Relaxed structures: NbWSe3Te

The amount of P in NbWSe3Te was varied, by putting it in place of one Se atom (site 4 of 6) in cells of 24 and 12 atoms. In each cell the atoms and the lattice relaxed.

NbWSe3Te (Pm), relaxed in vdW-DF-C09 (SIESTA):
{"group": "Pm", "cell": {"a": 5.927, "b": 3.407, "c": 13.248, "beta": 90.23}, "sites": [["Nb", "1a", 0.1677, 0, 0.7565], ["Nb", "1b", 0.6624, 0.5, 0.7551], ["Se", "1a", 0.166, 0, 0.3743], ["Se", "1a", 0.8323, 0, 0.6275], ["Se", "1a", 0.8338, 0, 0.8832], ["Se", "1b", 0.3329, 0.5, 0.8833], ["Se", "1b", 0.6657, 0.5, 0.1247], ["Se", "1b", 0.6714, 0.5, 0.3786], ["Te", "1a", 0.1661, 0, 0.1095], ["Te", "1b", 0.333, 0.5, 0.6044], ["W", "1a", 0.8285, 0, 0.251], ["W", "1b", 0.3404, 0.5, 0.252]]}

P substituting for Se (site 4 of 6) in NbWSe3Te (Pm), 8.33% P, relaxed in PBE+D3(BJ) (VASP):
24
Lattice="0 -6.7283 0 -5.8841 3.3642 0.0366 0.081 3.3642 -13.0263" pbc="T T T"
Se -1.924 -1.678 -11.548
Se -1.924 1.678 -11.548
Se -4.879 3.364 -11.513
P -4.918 0 -11.348
Nb -0.902 -3.364 -9.887
Nb -3.869 -1.642 -9.853
Nb -0.971 0 -9.877
Nb -3.869 1.642 -9.853
Se -4.858 3.364 -8.161
Se -4.854 0 -8.099
Te -1.928 -1.678 -7.853
Te -1.928 1.678 -7.853
Se -0.935 -3.364 -4.869
Se -3.903 -1.681 -4.914
Se -0.929 0 -4.873
Se -3.903 1.681 -4.914
W -1.957 -1.677 -3.259
W -1.957 1.677 -3.259
W -4.828 0 -3.231
W -4.825 3.364 -3.234
Se -3.868 -1.683 -1.577
Se -3.868 1.683 -1.577
Te -0.931 -3.364 -1.396
Te -0.91 0 -1.381

P substituting for Se (site 4 of 6) in NbWSe3Te (Pm), 8.33% P, relaxed in vdW-DF-C09 (SIESTA):
24
Lattice="0 -6.7889 0 -5.9304 3.3945 0.0338 0.074 3.3945 -13.2279" pbc="T T T"
Se -1.949 -1.694 -11.704
Se -1.949 1.694 -11.704
Se -4.923 3.394 -11.667
P -4.962 0 -11.506
Nb -0.907 -3.394 -10.04
Nb -3.903 -1.648 -10.003
Nb -0.995 0 -10.026
Nb -3.903 1.648 -10.003
Se -4.904 3.394 -8.312
Se -4.898 0 -8.232
Te -1.948 -1.694 -7.993
Te -1.948 1.694 -7.993
Se -3.935 -1.697 -4.983
Se -3.935 1.697 -4.983
Se -0.943 -3.394 -4.94
Se -0.938 0 -4.944
W -1.972 -1.694 -3.313
W -4.868 0 -3.286
W -1.972 1.694 -3.313
W -4.866 3.394 -3.288
Se -3.9 -1.698 -1.617
Se -3.9 1.698 -1.617
Te -0.938 -3.394 -1.435
Te -0.922 0 -1.424

P substituting for Se (site 4 of 6) in NbWSe3Te (Pm), 16.7% P, relaxed in PBE+D3(BJ) (VASP):
12
Lattice="0 -3.3501 0 5.8747 0 -0.086 -0.1887 0 12.9984" pbc="T T T"
Se 3.797 -1.675 1.368
P 0.787 0 1.584
Nb 4.806 0 3.034
Nb 1.836 -1.675 3.055
Se 0.89 0 4.83
Te 3.793 -1.675 5.076
Se 1.855 -1.675 8.053
Se 4.818 0 8.07
W 3.812 -1.675 9.698
W 0.941 0 9.745
Se 1.914 -1.675 11.392
Te 4.866 0 11.569

P substituting for Se (site 4 of 6) in NbWSe3Te (Pm), 16.7% P, relaxed in vdW-DF-C09 (SIESTA):
12
Lattice="0 -3.379 0 5.9263 0 -0.074 -0.1607 0 13.2135" pbc="T T T"
Se 3.838 -1.69 1.429
P 0.814 0 1.644
Nb 1.862 -1.69 3.121
Nb 4.865 0 3.096
Se 0.902 0 4.905
Te 3.838 -1.69 5.148
Se 1.893 -1.69 8.198
Se 4.882 0 8.219
W 3.864 -1.69 9.862
W 0.967 0 9.903
Se 1.947 -1.69 11.567
Te 4.921 0 11.745
